Relaxed structures: BaCoZnAl

Biaxial strain was applied to BaCoZnAl in the (11-20) plane. Positive strain is tensile. Indices refer to the conventional cell of the ordered crystal (R3m). The atoms and the rest of the lattice relaxed, so that the only stress is the imposed one.

BaCoZnAl (R3m), +1.5% biaxial strain in the (11-20) plane, relaxed in r2SCAN (VASP):
{"group": "Cm", "cell": {"a": 7.531, "b": 4.25, "c": 6.339, "beta": 113.33}, "sites": [["Al", "2a", 0.0134, 0.5, 0.5335], ["Ba", "2a", 0.4932, 0.5, 0.9975], ["Co", "2a", 0.1825, 0, 0.5398], ["Zn", "2a", 0.3163, 0.5, 0.4454]]}

BaCoZnAl (R3m), +1.5% biaxial strain in the (11-20) plane, relaxed in PBEsol (VASP):
{"group": "Cm", "cell": {"a": 7.495, "b": 4.226, "c": 6.218, "beta": 113.69}, "sites": [["Al", "2a", 0.4856, 0, 0.4632], ["Ba", "2a", 0.0064, 0, 0.0013], ["Co", "2a", 0.3174, 0.5, 0.46], ["Zn", "2a", 0.1852, 0, 0.5593]]}

BaCoZnAl (R3m), +3% biaxial strain in the (11-20) plane, relaxed in r2SCAN (VASP):
{"group": "Cm", "cell": {"a": 7.643, "b": 4.213, "c": 6.432, "beta": 113.33}, "sites": [["Al", "2a", 0.4844, 0, 0.4656], ["Ba", "2a", 0.0122, 0, 0.0039], ["Co", "2a", 0.3152, 0.5, 0.4598], ["Zn", "2a", 0.1828, 0, 0.5546]]}

BaCoZnAl (R3m), +3% biaxial strain in the (11-20) plane, relaxed in PBEsol (VASP):
{"group": "Cm", "cell": {"a": 7.606, "b": 4.188, "c": 6.31, "beta": 113.69}, "sites": [["Al", "2a", 0.0164, 0.5, 0.5376], ["Ba", "2a", 0.4887, 0.5, 0.9975], ["Co", "2a", 0.1848, 0, 0.5399], ["Zn", "2a", 0.3156, 0.5, 0.4412]]}

BaCoZnAl (R3m), +4.5% biaxial strain in the (11-20) plane, relaxed in r2SCAN (VASP):
{"group": "Cm", "cell": {"a": 7.754, "b": 4.17, "c": 6.526, "beta": 113.33}, "sites": [["Al", "2a", 0.0176, 0.5, 0.5359], ["Ba", "2a", 0.4838, 0.5, 0.9941], ["Co", "2a", 0.1871, 0, 0.5416], ["Zn", "2a", 0.3169, 0.5, 0.4446]]}

BaCoZnAl (R3m), +4.5% biaxial strain in the (11-20) plane, relaxed in PBEsol (VASP):
{"group": "Cm", "cell": {"a": 7.716, "b": 4.144, "c": 6.402, "beta": 113.69}, "sites": [["Al", "2a", 0.4817, 0, 0.4609], ["Ba", "2a", 0.0156, 0, 0.0046], ["Co", "2a", 0.3127, 0.5, 0.4587], ["Zn", "2a", 0.1846, 0, 0.5596]]}

BaCoZnAl (R3m), +4.5% biaxial strain in the (11-20) plane, other dimensions held, relaxed in r2SCAN (VASP):
{"group": "Cm", "cell": {"a": 7.754, "b": 4.284, "c": 6.526, "beta": 113.33}, "sites": [["Al", "2a", 0.4852, 0, 0.4682], ["Ba", "2a", 0.0111, 0, 0.0021], ["Co", "2a", 0.317, 0.5, 0.4641], ["Zn", "2a", 0.1812, 0, 0.5494]]}

BaCoZnAl (R3m), +4.5% biaxial strain in the (11-20) plane, other dimensions held, relaxed in PBEsol (VASP):
{"group": "Cm", "cell": {"a": 7.716, "b": 4.263, "c": 6.402, "beta": 113.69}, "sites": [["Al", "2a", 0.4849, 0, 0.4662], ["Ba", "2a", 0.01, 0, 0.0002], ["Co", "2a", 0.3174, 0.5, 0.4652], ["Zn", "2a", 0.1823, 0, 0.5521]]}
